Relaxed structures: Li2AgAsS4

Films of Li2AgAsS4 with (100) faces were cut to different thicknesses. Each has the bulk's composition, and bare surfaces. Indices refer to the conventional cell of the ordered crystal (I-42m). The in-plane lattice was held at the bulk's, and all atoms relaxed.

Li2AgAsS4 (I-42m), relaxed in r2SCAN+rVV10:
{"group": "I-42m", "cell": {"a": 5.632, "c": 10.322}, "sites": [["Ag", "2a", 0, 0, 0], ["As", "2b", 0, 0, 0.5], ["Li", "4d", 0, 0.5, 0.25], ["S", "8i", 0.2209, 0.2209, 0.625]]}

The (100) surface of Li2AgAsS4 (I-42m), 5.5 Å film, relaxed in HSE06:
16
Lattice="5.6717 0 0 0 10.4443 0 0 0 18.2713" pbc="T T F"
S 1.546 1.145 6.456
S 4.125 9.299 6.456
As 2.836 0 7.662
Li 5.606 2.255 7.725
Li 0.066 8.19 7.725
Ag 2.836 5.222 8.581
S 3.864 1.389 9.099
S 1.808 9.055 9.099
S 1.028 3.833 9.172
S 4.643 6.611 9.172
Ag 0 0 9.69
Li 2.77 2.967 10.546
Li 2.902 7.477 10.546
As 0 5.222 10.609
S 4.382 4.077 11.815
S 1.289 6.367 11.815

The (100) surface of Li2AgAsS4 (I-42m), 5.5 Å film, relaxed in PBEsol:
16
Lattice="5.5491 0 0 0 10.5359 0 0 0 18.2713" pbc="T T F"
S 1.488 1.133 6.508
S 4.061 9.403 6.508
As 2.775 0 7.742
Li 5.389 2.272 7.706
Li 0.16 8.264 7.706
Ag 2.775 5.268 8.614
S 1.004 3.856 9.061
S 4.545 6.68 9.061
S 3.778 1.412 9.211
S 1.771 9.124 9.211
Ag 0 0 9.658
As 0 5.268 10.529
Li 2.614 2.996 10.565
Li 2.935 7.54 10.565
S 4.262 4.135 11.763
S 1.287 6.401 11.763

The (100) surface of Li2AgAsS4 (I-42m), 5.5 Å film, relaxed in r2SCAN:
16
Lattice="5.6555 0 0 0 10.4259 0 0 0 18.2713" pbc="T T F"
S 1.53 1.141 6.421
S 4.125 9.285 6.421
As 2.828 0 7.622
Li 5.573 2.305 7.676
Li 0.083 8.121 7.676
Ag 2.828 5.213 8.69
S 3.852 1.406 9.072
S 1.803 9.02 9.072
S 1.025 3.807 9.199
S 4.631 6.619 9.199
Ag 0 0 9.581
Li 2.745 2.908 10.595
As 0 5.213 10.649
Li 2.91 7.518 10.595
S 4.358 4.072 11.851
S 1.298 6.354 11.851

The (100) surface of Li2AgAsS4 (I-42m), 5.5 Å film, relaxed in r2SCAN+rVV10:
16
Lattice="5.6329 0 0 0 10.3184 0 0 0 18.2713" pbc="T T F"
S 1.517 1.134 6.417
S 4.116 9.185 6.417
As 2.816 0 7.623
Li 5.526 2.305 7.646
Li 0.107 8.014 7.646
Ag 2.816 5.159 8.71
S 3.833 1.41 9.069
S 1.8 8.908 9.069
S 1.016 3.749 9.202
S 4.617 6.57 9.202
Ag 0 0 9.561
Li 2.709 2.855 10.625
As 0 5.159 10.648
Li 2.924 7.464 10.625
S 4.333 4.025 11.855
S 1.3 6.293 11.855

The (100) surface of Li2AgAsS4 (I-42m), 8.3 Å film, relaxed in HSE06:
24
Lattice="5.6717 0 0 0 10.4443 0 0 0 21.0458" pbc="T T F"
S 1.793 1.372 6.328
S 3.879 9.072 6.328
Li 0.014 2.114 7.54
Li 5.657 8.331 7.54
As 2.836 0 7.567
Ag 2.836 5.222 8.55
S 4.083 1.24 8.921
S 1.589 9.204 8.921
S 1.087 3.819 9.23
S 4.584 6.626 9.23
Ag 0 0 10.523
Li 2.836 2.427 10.523
As 0 5.222 10.523
Li 2.836 8.018 10.523
S 4.584 3.819 11.815
S 1.087 6.626 11.815
S 1.589 1.24 12.125
S 4.083 9.204 12.125
Ag 2.836 5.222 12.496
As 2.836 0 13.479
Li 5.657 2.114 13.505
Li 0.014 8.331 13.505
S 3.879 1.372 14.718
S 1.793 9.072 14.718

The (100) surface of Li2AgAsS4 (I-42m), 8.3 Å film, relaxed in PBEsol:
24
Lattice="5.5491 0 0 0 10.5359 0 0 0 21.0458" pbc="T T F"
S 1.812 1.437 6.427
S 3.737 9.099 6.427
Li 5.463 2.194 7.465
Li 0.087 8.342 7.465
As 2.775 0 7.687
Ag 2.775 5.268 8.721
S 4.054 1.257 9.01
S 1.495 9.278 9.01
S 1.057 3.816 9.178
S 4.492 6.72 9.178
Ag 0 0 10.523
Li 2.775 2.518 10.523
As 0 5.268 10.523
Li 2.775 8.018 10.523
S 4.492 3.816 11.868
S 1.057 6.72 11.868
S 1.495 1.257 12.036
S 4.054 9.278 12.036
Ag 2.775 5.268 12.325
As 2.775 0 13.358
Li 0.087 2.194 13.58
Li 5.463 8.342 13.58
S 3.737 1.437 14.619
S 1.812 9.099 14.619

The (100) surface of Li2AgAsS4 (I-42m), 8.3 Å film, relaxed in r2SCAN:
24
Lattice="5.6555 0 0 0 10.4259 0 0 0 21.0458" pbc="T T F"
S 1.807 1.393 6.346
S 3.848 9.033 6.346
Li 5.625 2.161 7.486
Li 0.03 8.265 7.486
As 2.828 0 7.589
Ag 2.828 5.213 8.643
S 4.095 1.241 8.938
S 1.56 9.185 8.938
S 1.078 3.79 9.211
S 4.577 6.636 9.211
Ag 0 0 10.523
Li 2.828 2.432 10.523
As 0 5.213 10.523
Li 2.828 7.994 10.523
S 4.577 3.79 11.835
S 1.078 6.636 11.835
S 1.56 1.241 12.108
S 4.095 9.185 12.108
Ag 2.828 5.213 12.403
As 2.828 0 13.457
Li 0.03 2.161 13.56
Li 5.625 8.265 13.56
S 3.848 1.393 14.7
S 1.807 9.033 14.7

The (100) surface of Li2AgAsS4 (I-42m), 8.3 Å film, relaxed in r2SCAN+rVV10:
24
Lattice="5.6329 0 0 0 10.3184 0 0 0 21.0458" pbc="T T F"
S 1.809 1.402 6.365
S 3.824 8.916 6.365
Li 5.572 2.169 7.454
Li 0.061 8.15 7.454
As 2.816 0 7.611
Ag 2.816 5.159 8.654
S 4.089 1.242 8.947
S 1.544 9.077 8.947
S 1.07 3.732 9.205
S 4.563 6.586 9.205
Ag 0 0 10.523
Li 2.816 2.421 10.523
As 0 5.159 10.523
Li 2.816 7.897 10.523
S 4.563 3.732 11.841
S 1.07 6.586 11.841
S 1.544 1.242 12.099
S 4.089 9.077 12.099
Ag 2.816 5.159 12.392
As 2.816 0 13.435
Li 0.061 2.169 13.592
Li 5.572 8.15 13.592
S 3.824 1.402 14.681
S 1.809 8.916 14.681

The (100) surface of Li2AgAsS4 (I-42m), 11.1 Å film, relaxed in HSE06:
32
Lattice="5.6717 0 0 0 10.4443 0 0 0 23.8204" pbc="T T F"
S 1.733 1.324 6.319
S 3.938 9.12 6.319
As 2.836 0 7.55
Li 5.664 2.153 7.552
Li 0.008 8.292 7.552
Ag 2.836 5.222 8.578
S 4.032 1.28 8.922
S 1.64 9.164 8.922
S 1.044 3.807 9.162
S 4.628 6.637 9.162
Ag 0 0 10.356
Li 2.747 2.524 10.461
As 0 5.222 10.49
Li 2.925 7.92 10.461
S 4.344 3.991 11.678
S 1.328 6.454 11.678
S 1.508 1.232 12.143
S 4.164 9.213 12.143
As 2.836 0 13.33
Li 5.583 2.698 13.359
Li 0.089 7.746 13.359
Ag 2.836 5.222 13.464
S 3.879 1.415 14.658
S 1.792 9.029 14.658
S 1.196 3.942 14.898
S 4.476 6.502 14.898
Ag 0 0 15.243
Li 2.828 3.069 16.269
As 0 5.222 16.271
Li 2.844 7.375 16.269
S 4.569 3.898 17.501
S 1.103 6.546 17.501

The (100) surface of Li2AgAsS4 (I-42m), 11.1 Å film, relaxed in PBEsol:
32
Lattice="5.5491 0 0 0 10.5359 0 0 0 23.8204" pbc="T T F"
S 1.838 1.463 6.562
S 3.711 9.073 6.562
Li 5.398 2.176 7.511
Li 0.151 8.36 7.511
As 2.775 0 7.815
Ag 2.775 5.268 8.611
S 1.026 3.817 9.032
S 4.523 6.719 9.032
S 4.058 1.242 9.142
S 1.492 9.294 9.142
Li 2.612 2.559 10.442
As 0 5.268 10.401
Li 2.937 7.977 10.442
Ag 0 0 10.668
S 4.243 3.976 11.604
S 1.306 6.56 11.604
S 1.469 1.292 12.217
S 4.08 9.244 12.217
Ag 2.775 5.268 13.152
As 2.775 0 13.42
Li 5.387 2.709 13.378
Li 0.163 7.827 13.378
S 1.283 4.026 14.679
S 4.266 6.51 14.679
S 3.8 1.451 14.788
S 1.749 9.085 14.788
Ag 0 0 15.209
As 0 5.268 16.005
Li 2.624 3.092 16.309
Li 2.925 7.444 16.309
S 4.612 3.805 17.259
S 0.937 6.731 17.259

The (100) surface of Li2AgAsS4 (I-42m), 11.1 Å film, relaxed in r2SCAN:
32
Lattice="5.6555 0 0 0 10.4259 0 0 0 23.8204" pbc="T T F"
S 1.749 1.345 6.339
S 3.907 9.081 6.339
Li 5.607 2.193 7.508
Li 0.048 8.233 7.508
As 2.828 0 7.573
Ag 2.828 5.213 8.64
S 4.042 1.28 8.946
S 1.613 9.146 8.946
S 1.038 3.784 9.144
S 4.617 6.642 9.144
Ag 0 0 10.384
Li 2.728 2.518 10.463
As 0 5.213 10.488
Li 2.927 7.908 10.463
S 4.317 3.983 11.681
S 1.339 6.443 11.681
S 1.489 1.23 12.139
S 4.166 9.196 12.139
As 2.828 0 13.333
Li 5.556 2.695 13.358
Ag 2.828 5.213 13.436
Li 0.1 7.731 13.358
S 3.866 1.429 14.676
S 1.789 8.997 14.676
S 1.215 3.933 14.875
S 4.441 6.493 14.875
Ag 0 0 15.18
As 0 5.213 16.247
Li 2.779 3.02 16.313
Li 2.876 7.405 16.313
S 4.576 3.868 17.481
S 1.079 6.558 17.481

The (100) surface of Li2AgAsS4 (I-42m), 11.1 Å film, relaxed in r2SCAN+rVV10:
32
Lattice="5.6329 0 0 0 10.3184 0 0 0 23.8204" pbc="T T F"
S 1.759 1.362 6.365
S 3.874 8.957 6.365
Li 5.549 2.193 7.474
Li 0.084 8.126 7.474
As 2.816 0 7.604
Ag 2.816 5.159 8.647
S 4.041 1.273 8.964
S 1.592 9.045 8.964
S 1.03 3.728 9.136
S 4.603 6.591 9.136
Ag 0 0 10.417
Li 2.707 2.491 10.463
As 0 5.159 10.482
Li 2.926 7.827 10.463
S 4.295 3.927 11.675
S 1.338 6.391 11.675
S 1.479 1.232 12.145
S 4.154 9.086 12.145
As 2.816 0 13.339
Li 5.523 2.668 13.357
Ag 2.816 5.159 13.404
Li 0.11 7.65 13.357
S 3.846 1.432 14.685
S 1.787 8.887 14.685
S 1.224 3.886 14.857
S 4.409 6.432 14.857
Ag 0 0 15.173
As 0 5.159 16.216
Li 2.733 2.967 16.346
Li 2.9 7.352 16.346
S 4.575 3.798 17.455
S 1.058 6.521 17.455

The (100) surface of Li2AgAsS4 (I-42m), 13.9 Å film, relaxed in HSE06:
40
Lattice="5.6717 0 0 0 10.4443 0 0 0 26.595" pbc="T T F"
S 1.794 1.375 6.304
S 3.878 9.069 6.304
As 2.836 0 7.538
Li 5.664 2.131 7.489
Li 0.007 8.314 7.489
Ag 2.836 5.222 8.518
S 4.082 1.238 8.896
S 1.59 9.207 8.896
S 1.048 3.81 9.118
S 4.624 6.635 9.118
Li 2.796 2.522 10.384
As 0 5.222 10.443
Li 2.876 7.922 10.384
Ag 0 0 10.469
S 4.381 3.963 11.651
S 1.291 6.481 11.651
S 1.591 1.301 12.075
S 4.081 9.143 12.075
As 2.836 0 13.297
Li 0 2.638 13.297
Ag 2.836 5.222 13.297
Li 0 7.806 13.297
S 4.081 1.301 14.52
S 1.591 9.143 14.52
S 1.291 3.963 14.944
S 4.381 6.481 14.944
Ag 0 0 16.126
Li 2.876 2.522 16.211
As 0 5.222 16.152
Li 2.796 7.922 16.211
S 4.624 3.81 17.477
S 1.048 6.635 17.477
S 1.59 1.238 17.699
S 4.082 9.207 17.699
Ag 2.836 5.222 18.077
As 2.836 0 19.057
Li 0.007 2.131 19.106
Li 5.664 8.314 19.106
S 3.878 1.375 20.291
S 1.794 9.069 20.291

The (100) surface of Li2AgAsS4 (I-42m), 13.9 Å film, relaxed in PBEsol:
40
Lattice="5.5491 0 0 0 10.5359 0 0 0 26.595" pbc="T T F"
S 1.861 1.481 6.522
S 3.688 9.055 6.522
Li 5.421 2.179 7.47
Li 0.128 8.357 7.47
As 2.775 0 7.774
Ag 2.775 5.268 8.663
S 4.088 1.223 9.086
S 1.018 3.818 9.079
S 4.532 6.718 9.079
S 1.461 9.313 9.086
Li 2.709 2.583 10.399
Li 2.84 7.953 10.399
As 0 5.268 10.455
Ag 0 0 10.672
S 4.239 4.006 11.686
S 1.31 6.53 11.686
S 1.532 1.344 12.084
S 4.017 9.192 12.084
As 2.775 0 13.297
Li 0 2.718 13.297
Ag 2.775 5.268 13.297
Li 0 7.818 13.297
S 4.017 1.344 14.511
S 1.532 9.192 14.511
S 1.31 4.006 14.909
S 4.239 6.53 14.909
Ag 0 0 15.923
As 0 5.268 16.14
Li 2.84 2.583 16.196
Li 2.709 7.953 16.196
S 1.461 1.223 17.509
S 4.532 3.818 17.516
S 1.018 6.718 17.516
S 4.088 9.313 17.509
Ag 2.775 5.268 17.932
As 2.775 0 18.821
Li 0.128 2.179 19.125
Li 5.421 8.357 19.125
S 3.688 1.481 20.073
S 1.861 9.055 20.073

The (100) surface of Li2AgAsS4 (I-42m), 13.9 Å film, relaxed in r2SCAN:
40
Lattice="5.6555 0 0 0 10.4259 0 0 0 26.595" pbc="T T F"
S 1.82 1.404 6.335
S 3.836 9.022 6.335
Li 5.602 2.168 7.441
Li 0.054 8.258 7.441
As 2.828 0 7.574
Ag 2.828 5.213 8.587
S 4.101 1.23 8.926
S 1.555 9.196 8.926
S 1.039 3.786 9.098
S 4.616 6.64 9.098
Li 2.781 2.521 10.379
As 0 5.213 10.442
Li 2.874 7.905 10.379
Ag 0 0 10.513
S 4.353 3.957 11.657
S 1.303 6.469 11.657
S 1.577 1.308 12.072
S 4.078 9.118 12.072
As 2.828 0 13.297
Li 0 2.65 13.297
Ag 2.828 5.213 13.297
Li 0 7.775 13.297
S 4.078 1.308 14.523
S 1.577 9.118 14.523
S 1.303 3.957 14.938
S 4.353 6.469 14.938
Ag 0 0 16.082
Li 2.874 2.521 16.216
As 0 5.213 16.153
Li 2.781 7.905 16.216
S 4.616 3.786 17.497
S 1.039 6.64 17.497
S 1.555 1.23 17.669
S 4.101 9.196 17.669
Ag 2.828 5.213 18.008
As 2.828 0 19.021
Li 0.054 2.168 19.154
Li 5.602 8.258 19.154
S 3.836 1.404 20.26
S 1.82 9.022 20.26

The (100) surface of Li2AgAsS4 (I-42m), 13.9 Å film, relaxed in r2SCAN+rVV10:
40
Lattice="5.6329 0 0 0 10.3184 0 0 0 26.595" pbc="T T F"
S 1.835 1.425 6.375
S 3.798 8.894 6.375
Li 5.542 2.165 7.411
Li 0.091 8.154 7.411
As 2.816 0 7.618
Ag 2.816 5.159 8.599
S 4.104 1.221 8.953
S 1.529 9.097 8.953
S 1.03 3.729 9.092
S 4.603 6.589 9.092
Li 2.764 2.503 10.378
As 0 5.159 10.441
Li 2.869 7.816 10.378
Ag 0 0 10.558
S 4.328 3.907 11.659
S 1.305 6.411 11.659
S 1.57 1.315 12.077
S 4.062 9.004 12.077
As 2.816 0 13.297
Li 0 2.644 13.297
Ag 2.816 5.159 13.297
Li 0 7.674 13.297
S 4.062 1.315 14.518
S 1.57 9.004 14.518
S 1.305 3.907 14.936
S 4.328 6.411 14.936
Ag 0 0 16.037
Li 2.869 2.503 16.217
As 0 5.159 16.154
Li 2.764 7.816 16.217
S 4.603 3.729 17.503
S 1.03 6.589 17.503
S 1.529 1.221 17.642
S 4.104 9.097 17.642
Ag 2.816 5.159 17.996
As 2.816 0 18.977
Li 0.091 2.165 19.184
Li 5.542 8.154 19.184
S 3.798 1.425 20.22
S 1.835 8.894 20.22
